Relaxed structures: Mo6SnS8

Biaxial strain was applied to Mo6SnS8 in the (10-10) plane. Positive strain is tensile. The atoms and the rest of the lattice relaxed, so that the only stress is the imposed one.

Mo6SnS8 (R-3), -0.8% biaxial strain in the (10-10) plane, relaxed in PBEsol (VASP):
{"group": "P-1", "cell": {"a": 6.433, "b": 6.434, "c": 6.458, "alpha": 89.97, "beta": 89.94, "gamma": 88.66}, "sites": [["Mo", "2i", 0.2213, 0.5621, 0.416], ["Mo", "2i", 0.4176, 0.2209, 0.5597], ["Mo", "2i", 0.4389, 0.5854, 0.7792], ["S", "2i", 0.1287, 0.3805, 0.743], ["S", "2i", 0.2413, 0.2396, 0.2374], ["S", "2i", 0.2543, 0.8767, 0.6222], ["S", "2i", 0.3754, 0.7439, 0.1278], ["Sn", "1a", 0, 0, 0]]}

Mo6SnS8 (R-3), +0.8% biaxial strain in the (10-10) plane, relaxed in PBEsol (VASP):
{"group": "P-1", "cell": {"a": 6.452, "b": 6.481, "c": 6.481, "alpha": 89.64, "beta": 88.45, "gamma": 88.45}, "sites": [["Mo", "2i", 0.2224, 0.4178, 0.5623], ["Mo", "2i", 0.4165, 0.5614, 0.2218], ["Mo", "2i", 0.4365, 0.7776, 0.5851], ["S", "2i", 0.125, 0.7451, 0.3826], ["S", "2i", 0.2437, 0.242, 0.2401], ["S", "2i", 0.254, 0.6221, 0.8759], ["S", "2i", 0.3802, 0.1289, 0.7435], ["Sn", "1a", 0, 0, 0]]}

Mo6SnS8 (R-3), +1.6% biaxial strain in the (10-10) plane, relaxed in PBEsol (VASP):
{"group": "P-1", "cell": {"a": 6.448, "b": 6.508, "c": 6.51, "alpha": 90.04, "beta": 92.22, "gamma": 92.24}, "sites": [["Mo", "2i", 0.2236, 0.4372, 0.5808], ["Mo", "2i", 0.4169, 0.7778, 0.4386], ["Mo", "2i", 0.4344, 0.4138, 0.2238], ["S", "2i", 0.1234, 0.6143, 0.2545], ["S", "2i", 0.2469, 0.7605, 0.7563], ["S", "2i", 0.2524, 0.1218, 0.377], ["S", "2i", 0.3812, 0.2578, 0.869], ["Sn", "1a", 0, 0, 0]]}

Mo6SnS8 (R-3), +1.6% biaxial strain in the (10-10) plane, other dimensions held, relaxed in PBEsol (VASP):
{"group": "P-1", "cell": {"a": 6.491, "b": 6.542, "c": 6.542, "alpha": 89.47, "beta": 88.57, "gamma": 88.57}, "sites": [["Mo", "2i", 0.2254, 0.418, 0.5618], ["Mo", "2i", 0.4166, 0.5619, 0.2239], ["Mo", "2i", 0.4365, 0.7747, 0.5844], ["S", "2i", 0.1254, 0.7422, 0.3828], ["S", "2i", 0.2446, 0.2445, 0.2413], ["S", "2i", 0.2568, 0.6204, 0.8747], ["S", "2i", 0.3818, 0.1285, 0.7406], ["Sn", "1a", 0, 0, 0]]}
